Relaxed structures: NaLa2TlTe4

In NaLa2TlTe4, every Te atom was replaced by S or Se. Each began in the structure of NaLa2TlTe4, and the atoms and the lattice relaxed within its symmetry.

NaLa2TlTe4 (P2/m), relaxed in HSE06 (VASP):
{"group": "P2/m", "cell": {"a": 8.05, "b": 4.647, "c": 8.313, "beta": 108.93}, "sites": [["La", "1f", 0, 0.5, 0.5], ["La", "1g", 0.5, 0, 0.5], ["Na", "1a", 0, 0, 0], ["Te", "2m", 0.2407, 0, 0.7277], ["Te", "2n", 0.2536, 0.5, 0.2688], ["Tl", "1e", 0.5, 0.5, 0]]}

NaLa2TlTe4 (P2/m), relaxed in PBEsol (VASP):
{"group": "P2/m", "cell": {"a": 7.945, "b": 4.585, "c": 8.153, "beta": 109.03}, "sites": [["La", "1f", 0, 0.5, 0.5], ["La", "1g", 0.5, 0, 0.5], ["Na", "1a", 0, 0, 0], ["Te", "2m", 0.2426, 0, 0.7315], ["Te", "2n", 0.2533, 0.5, 0.2657], ["Tl", "1e", 0.5, 0.5, 0]]}

NaLa2TlS4 (P2/m), relaxed in r2SCAN (VASP):
{"group": "P2/m", "cell": {"a": 7.395, "b": 4.262, "c": 7.489, "beta": 109.34}, "sites": [["La", "1f", 0, 0.5, 0.5], ["La", "1g", 0.5, 0, 0.5], ["Na", "1a", 0, 0, 0], ["S", "2m", 0.2353, 0, 0.7147], ["S", "2n", 0.2553, 0.5, 0.2791], ["Tl", "1e", 0.5, 0.5, 0]]}

NaLa2TlSe4 (P2/m), relaxed in r2SCAN (VASP):
{"group": "P2/m", "cell": {"a": 7.639, "b": 4.401, "c": 7.771, "beta": 109.19}, "sites": [["La", "1f", 0, 0.5, 0.5], ["La", "1g", 0.5, 0, 0.5], ["Na", "1a", 0, 0, 0], ["Se", "2m", 0.2373, 0, 0.7204], ["Se", "2n", 0.2543, 0.5, 0.2744], ["Tl", "1e", 0.5, 0.5, 0]]}
